Relaxed structures: ZrTaN3

Films of ZrTaN3 with (100) faces were cut to different thicknesses. Each has the bulk's composition, and bare surfaces. Indices refer to the conventional cell of the ordered crystal (Pnma). The in-plane lattice was held at the bulk's, and all atoms relaxed.

ZrTaN3 (Pnma), relaxed in PBEsol:
{"group": "Pnma", "cell": {"a": 5.707, "b": 3.083, "c": 11.951}, "sites": [["N", "4c", 0.0254, 0.25, 0.6005], ["N", "4c", 0.1272, 0.75, 0.9375], ["N", "4c", 0.1458, 0.25, 0.2148], ["Ta", "4c", 0.2431, 0.75, 0.5479], ["Zr", "4c", 0.1516, 0.25, 0.7964]]}

ZrTaN3 (Pnma), relaxed in r2SCAN+D3(BJ)-ATM:
{"group": "Pnma", "cell": {"a": 5.723, "b": 3.091, "c": 12.057}, "sites": [["N", "4c", 0.031, 0.25, 0.6004], ["N", "4c", 0.1282, 0.75, 0.9381], ["N", "4c", 0.1437, 0.25, 0.2149], ["Ta", "4c", 0.2443, 0.75, 0.5498], ["Zr", "4c", 0.1572, 0.25, 0.7975]]}

The (100) surface of ZrTaN3 (Pnma), 5.7 Å film, relaxed in HSE06:
20
Lattice="3.0862 0 0 0 12.0345 0 0 0 18.4163" pbc="T T F"
N 0.772 7.567 6.914
N 0.772 2.333 6.994
N 2.315 11.245 7.029
Zr 0.772 9.67 7.473
Ta 0.772 0.57 7.774
Zr 2.315 3.331 8.034
Ta 2.315 6.861 7.974
N 0.772 5.228 8.277
N 2.315 8.794 8.665
N 2.315 1.175 8.963
N 0.772 10.859 9.453
N 0.772 3.241 9.752
N 2.315 6.807 10.139
Ta 0.772 5.173 10.442
Zr 0.772 8.704 10.382
Ta 2.315 11.464 10.642
Zr 2.315 2.364 10.943
N 0.772 0.789 11.387
N 2.315 9.702 11.422
N 2.315 4.468 11.503

The (100) surface of ZrTaN3 (Pnma), 5.7 Å film, relaxed in PBEsol:
20
Lattice="3.0826 0 0 0 11.9505 0 0 0 18.4163" pbc="T T F"
N 0.771 7.499 6.892
N 0.771 2.323 6.998
N 2.312 11.174 7.024
Zr 0.771 9.593 7.457
Ta 0.771 0.555 7.782
Ta 2.312 6.801 7.971
Zr 2.312 3.315 8.051
N 0.771 5.184 8.279
N 2.312 8.731 8.66
N 2.312 1.172 8.987
N 0.771 10.779 9.429
N 0.771 3.219 9.757
N 2.312 6.766 10.138
Ta 0.771 5.15 10.446
Zr 0.771 8.635 10.365
Ta 2.312 11.395 10.634
Zr 2.312 2.357 10.96
N 0.771 0.777 11.392
N 2.312 9.627 11.418
N 2.312 4.452 11.524

The (100) surface of ZrTaN3 (Pnma), 5.7 Å film, relaxed in r2SCAN:
20
Lattice="3.0948 0 0 0 12.0891 0 0 0 18.4163" pbc="T T F"
N 0.774 7.6 6.909
N 0.774 2.341 6.981
N 2.321 11.301 7.022
Zr 0.774 9.717 7.468
Ta 0.774 0.575 7.766
Zr 2.321 3.351 8.025
Ta 2.321 6.895 7.974
N 0.774 5.255 8.273
N 2.321 8.832 8.669
N 2.321 1.178 8.96
N 0.774 10.911 9.457
N 0.774 3.257 9.748
N 2.321 6.834 10.143
Ta 0.774 5.194 10.442
Zr 0.774 8.738 10.391
Ta 2.321 11.514 10.65
Zr 2.321 2.372 10.948
N 0.774 0.788 11.395
N 2.321 9.748 11.435
N 2.321 4.489 11.507

The (100) surface of ZrTaN3 (Pnma), 5.7 Å film, relaxed in r2SCAN+D3(BJ)-ATM:
20
Lattice="3.0907 0 0 0 12.0566 0 0 0 18.4163" pbc="T T F"
N 0.773 7.578 6.902
N 0.773 2.339 6.983
N 2.318 11.272 7.022
Zr 0.773 9.69 7.465
Ta 0.773 0.574 7.769
Zr 2.318 3.346 8.029
Ta 2.318 6.874 7.97
N 0.773 5.242 8.273
N 2.318 8.806 8.666
N 2.318 1.176 8.963
N 0.773 10.88 9.453
N 0.773 3.251 9.75
N 2.318 6.815 10.143
Ta 0.773 5.183 10.446
Zr 0.773 8.71 10.387
Ta 2.318 11.482 10.647
Zr 2.318 2.367 10.952
N 0.773 0.785 11.395
N 2.318 9.718 11.433
N 2.318 4.479 11.514

The (100) surface of ZrTaN3 (Pnma), 8.6 Å film, relaxed in HSE06:
30
Lattice="3.0862 0 0 0 12.0345 0 0 0 21.2696" pbc="T T F"
N 0.772 7.629 6.741
N 0.772 2.304 7.086
N 2.315 11.274 7.151
Zr 0.772 9.702 7.467
Ta 2.315 6.825 7.729
Ta 0.772 0.596 7.935
N 0.772 5.199 8.043
Zr 2.315 3.396 8.051
N 2.315 8.734 8.589
N 2.315 1.185 9.116
N 0.772 10.758 9.622
N 0.772 3.387 9.813
N 2.315 6.693 9.822
Zr 0.772 8.445 10.25
Ta 0.772 5.303 10.426
Ta 2.315 11.32 10.843
Zr 2.315 2.427 11.019
N 0.772 0.675 11.448
N 2.315 9.404 11.457
N 2.315 4.741 11.648
N 0.772 7.202 12.154
N 0.772 2.716 12.681
Zr 0.772 9.413 13.219
N 2.315 11.216 13.226
Ta 2.315 6.613 13.335
Ta 0.772 0.808 13.541
Zr 2.315 3.685 13.803
N 0.772 5.256 14.119
N 2.315 8.321 14.184
N 2.315 1.612 14.529

The (100) surface of ZrTaN3 (Pnma), 8.6 Å film, relaxed in PBEsol:
30
Lattice="3.0826 0 0 0 11.9505 0 0 0 21.2696" pbc="T T F"
N 0.771 7.563 6.716
N 0.771 2.29 7.104
N 2.312 11.199 7.138
Zr 0.771 9.624 7.435
Ta 2.312 6.766 7.729
Ta 0.771 0.572 7.948
Zr 2.312 3.376 8.084
N 0.771 5.16 8.055
N 2.312 8.672 8.577
N 2.312 1.166 9.148
N 0.771 10.689 9.583
N 0.771 3.367 9.828
N 2.312 6.654 9.825
Zr 0.771 8.399 10.23
Ta 0.771 5.292 10.445
Ta 2.312 11.268 10.825
Zr 2.312 2.423 11.04
N 0.771 0.679 11.444
N 2.312 9.343 11.441
N 2.312 4.713 11.687
N 0.771 7.141 12.122
N 0.771 2.697 12.692
Zr 0.771 9.352 13.185
N 2.312 11.136 13.215
Ta 2.312 6.547 13.322
Ta 0.771 0.79 13.541
Zr 2.312 3.649 13.835
N 0.771 5.224 14.131
N 2.312 8.266 14.166
N 2.312 1.587 14.554

The (100) surface of ZrTaN3 (Pnma), 8.6 Å film, relaxed in r2SCAN:
30
Lattice="3.0948 0 0 0 12.0891 0 0 0 21.2696" pbc="T T F"
N 0.774 7.665 6.728
N 0.774 2.312 7.067
N 2.321 11.329 7.138
Zr 0.774 9.749 7.456
Ta 2.321 6.858 7.718
Ta 0.774 0.602 7.92
Zr 2.321 3.419 8.033
N 0.774 5.224 8.02
N 2.321 8.771 8.587
N 2.321 1.186 9.107
N 0.774 10.809 9.619
N 0.774 3.405 9.803
N 2.321 6.714 9.817
Zr 0.774 8.477 10.254
Ta 0.774 5.322 10.424
Ta 2.321 11.367 10.846
Zr 2.321 2.433 11.015
N 0.774 0.67 11.453
N 2.321 9.45 11.467
N 2.321 4.765 11.65
N 0.774 7.231 12.163
N 0.774 2.726 12.682
Zr 0.774 9.464 13.236
Ta 2.321 6.646 13.349
N 2.321 11.269 13.25
Ta 0.774 0.813 13.551
Zr 2.321 3.705 13.814
N 0.774 5.284 14.132
N 2.321 8.357 14.203
N 2.321 1.62 14.542

The (100) surface of ZrTaN3 (Pnma), 8.6 Å film, relaxed in r2SCAN+D3(BJ)-ATM:
30
Lattice="3.0907 0 0 0 12.0566 0 0 0 21.2696" pbc="T T F"
N 0.773 7.641 6.725
N 0.773 2.307 7.077
N 2.318 11.299 7.138
Zr 0.773 9.721 7.451
Ta 2.318 6.836 7.719
Ta 0.773 0.596 7.929
Zr 2.318 3.412 8.043
N 0.773 5.21 8.023
N 2.318 8.746 8.585
N 2.318 1.179 9.118
N 0.773 10.781 9.611
N 0.773 3.398 9.81
N 2.318 6.697 9.818
Zr 0.773 8.457 10.249
Ta 0.773 5.314 10.432
Ta 2.318 11.343 10.838
Zr 2.318 2.429 11.021
N 0.773 0.669 11.451
N 2.318 9.427 11.459
N 2.318 4.753 11.659
N 0.773 7.207 12.152
N 0.773 2.718 12.685
Zr 0.773 9.44 13.226
N 2.318 11.238 13.247
Ta 2.318 6.624 13.341
Ta 0.773 0.808 13.55
Zr 2.318 3.693 13.819
N 0.773 5.271 14.132
N 2.318 8.335 14.193
N 2.318 1.613 14.545

The (100) surface of ZrTaN3 (Pnma), 11.4 Å film, relaxed in HSE06:
40
Lattice="3.0862 0 0 0 12.0345 0 0 0 24.123" pbc="T T F"
N 0.772 7.553 6.75
N 0.772 2.282 7.062
N 2.315 11.214 7.078
Zr 0.772 9.636 7.438
Ta 2.315 6.764 7.757
Ta 0.772 0.541 7.858
Zr 2.315 3.346 8.048
N 0.772 5.154 8.068
N 2.315 8.67 8.58
N 2.315 1.129 9.056
N 0.772 10.738 9.502
N 0.772 3.351 9.825
N 2.315 6.642 9.894
Zr 0.772 8.397 10.252
Ta 0.772 5.223 10.477
Ta 2.315 11.373 10.663
Zr 2.315 2.402 11.045
N 0.772 0.735 11.316
N 2.315 9.401 11.365
N 2.315 4.69 11.702
N 0.772 7.344 12.421
N 0.772 2.634 12.758
N 2.315 11.3 12.807
Zr 0.772 9.633 13.078
Ta 0.772 0.662 13.46
Ta 2.315 6.811 13.646
Zr 2.315 3.637 13.871
N 0.772 5.393 14.229
N 2.315 8.684 14.298
N 2.315 1.297 14.621
N 0.772 10.905 15.067
N 0.772 3.365 15.543
N 2.315 6.88 16.055
Zr 0.772 8.688 16.075
Ta 2.315 11.494 16.265
Ta 0.772 5.27 16.366
Zr 2.315 2.399 16.685
N 0.772 0.821 17.045
N 2.315 9.753 17.061
N 2.315 4.482 17.373

The (100) surface of ZrTaN3 (Pnma), 11.4 Å film, relaxed in PBEsol:
40
Lattice="3.0826 0 0 0 11.9505 0 0 0 24.123" pbc="T T F"
N 0.771 7.516 6.714
N 0.771 2.303 7.093
N 2.312 11.171 7.077
Zr 0.771 9.588 7.403
Ta 2.312 6.722 7.739
Ta 0.771 0.555 7.88
N 0.771 5.137 8.043
Zr 2.312 3.37 8.094
N 2.312 8.625 8.56
N 2.312 1.15 9.098
N 0.771 10.674 9.475
N 0.771 3.387 9.868
N 2.312 6.609 9.886
Zr 0.771 8.36 10.211
Ta 0.771 5.26 10.549
Ta 2.312 11.319 10.661
Zr 2.312 2.414 11.078
N 0.771 0.743 11.321
N 2.312 9.334 11.35
N 2.312 4.716 11.8
N 0.771 7.234 12.323
N 0.771 2.617 12.773
N 2.312 11.207 12.802
Zr 0.771 9.537 13.045
Ta 0.771 0.632 13.462
Ta 2.312 6.691 13.574
Zr 2.312 3.59 13.912
N 0.771 5.341 14.237
N 2.312 8.564 14.255
N 2.312 1.276 14.648
N 0.771 10.8 15.025
N 0.771 3.325 15.563
Zr 0.771 8.58 16.029
N 2.312 6.814 16.08
Ta 2.312 11.395 16.243
Ta 0.771 5.229 16.384
Zr 2.312 2.363 16.72
N 0.771 0.779 17.046
N 2.312 9.648 17.03
N 2.312 4.435 17.409

The (100) surface of ZrTaN3 (Pnma), 11.4 Å film, relaxed in r2SCAN:
40
Lattice="3.0948 0 0 0 12.0891 0 0 0 24.123" pbc="T T F"
N 0.774 7.597 6.726
N 0.774 2.298 7.042
N 2.321 11.276 7.063
Zr 0.774 9.69 7.419
Ta 2.321 6.801 7.732
Ta 0.774 0.555 7.843
Zr 2.321 3.382 8.026
N 0.774 5.185 8.022
N 2.321 8.709 8.569
N 2.321 1.138 9.045
N 0.774 10.792 9.498
N 0.774 3.384 9.815
N 2.321 6.663 9.879
Zr 0.774 8.431 10.244
Ta 0.774 5.255 10.482
Ta 2.321 11.422 10.663
Zr 2.321 2.415 11.039
N 0.774 0.741 11.312
N 2.321 9.441 11.363
N 2.321 4.725 11.714
N 0.774 7.364 12.409
N 0.774 2.648 12.76
N 2.321 11.349 12.811
Zr 0.774 9.674 13.084
Ta 0.774 0.667 13.46
Ta 2.321 6.834 13.641
Zr 2.321 3.658 13.879
N 0.774 5.426 14.244
N 2.321 8.705 14.308
N 2.321 1.298 14.625
N 0.774 10.951 15.078
N 0.774 3.38 15.554
N 2.321 6.905 16.101
Zr 0.774 8.707 16.097
Ta 2.321 11.534 16.28
Ta 0.774 5.288 16.391
Zr 2.321 2.399 16.704
N 0.774 0.813 17.06
N 2.321 9.791 17.081
N 2.321 4.492 17.397

The (100) surface of ZrTaN3 (Pnma), 11.4 Å film, relaxed in r2SCAN+D3(BJ)-ATM:
40
Lattice="3.0907 0 0 0 12.0566 0 0 0 24.123" pbc="T T F"
N 0.773 7.589 6.719
N 0.773 2.307 7.059
N 2.318 11.26 7.072
Zr 0.773 9.675 7.417
Ta 2.318 6.786 7.725
Ta 0.773 0.567 7.858
Zr 2.318 3.398 8.041
N 0.773 5.179 8.001
N 2.318 8.69 8.567
N 2.318 1.147 9.065
N 0.773 10.767 9.5
N 0.773 3.405 9.836
N 2.318 6.643 9.877
Zr 0.773 8.415 10.234
Ta 0.773 5.269 10.519
Ta 2.318 11.398 10.664
Zr 2.318 2.419 11.051
N 0.773 0.745 11.316
N 2.318 9.413 11.359
N 2.318 4.738 11.756
N 0.773 7.319 12.367
N 0.773 2.643 12.764
N 2.318 11.312 12.807
Zr 0.773 9.638 13.072
Ta 0.773 0.658 13.459
Ta 2.318 6.788 13.604
Zr 2.318 3.642 13.889
N 0.773 5.413 14.246
N 2.318 8.651 14.287
N 2.318 1.289 14.623
N 0.773 10.91 15.058
N 0.773 3.367 15.556
N 2.318 6.878 16.122
Zr 0.773 8.659 16.082
Ta 2.318 11.489 16.265
Ta 0.773 5.271 16.398
Zr 2.318 2.382 16.706
N 0.773 0.797 17.051
N 2.318 9.75 17.064
N 2.318 4.467 17.404
